Monoclinic Mg4SSe2Te from first principles

This crystal was derived from Cd4SSe2Te (Pm; itself made from CdSe by substitution) by replacing Cd by Zn, then replacing Zn by Mg.

Method
Structure relaxed by PBE in the program VASP. Relaxed separately: the machine-learned potential PET-OMat-S.

Computing times, on virtual CPUs of a shared server
Method | k-points | One run
PBE (VASP) | 4×6×3 | 69 s on 1 CPU
PET-OMat-S | n/a | under 1 s on 1 CPU
One run is the wall time to compute the 8-atom cell from scratch, at fixed geometry with those k-points, plus any analysis of its bands, orbitals and charges, which differs between methods.

Spin-orbit coupling is left out of the properties listed below, though the crystal holds Te. The formation energy's elemental references include the S8 molecule.

Structure
The crystal is monoclinic (Pm). Its primitive cell in fractional coordinates:
a, b, c = 6.908, 4.282, 7.447 Å; α, β, γ = 90°, 90°, 90°
S 0.6174 0 0.3268
Se 0.1214 0.5 0.1731
Se 0.6211 0.5 0.8416
Mg 0.5015 0.5 0.1779
Mg 0.9943 0.5 0.8505
Mg 0.5353 0 0.656
Mg 0.9763 0 0.3156
Te 0.1293 0 0.6584

Properties
Property | Method and value
Band gap (eV) | PBE gives 1.83
Formation energy (eV/atom) | PBE gives −1.177, PET-OMat-S gives −1.177
Volume per atom (Å³) | PBE gives 27.54, PET-OMat-S gives 27.58
Bulk modulus (GPa) | PET-OMat-S gives 43
Harmonic-mean electron mass (m_e) | PBE gives 0.212
Harmonic-mean hole mass (m_e) | PBE gives 0.52

In PBE the gap is direct; the valence edge is mainly Te p; the conduction edge is mainly Mg s, Se s and S s.

Stability
At 0 K, PET-OMat-S finds no imaginary vibration in a supercell of 32 atoms.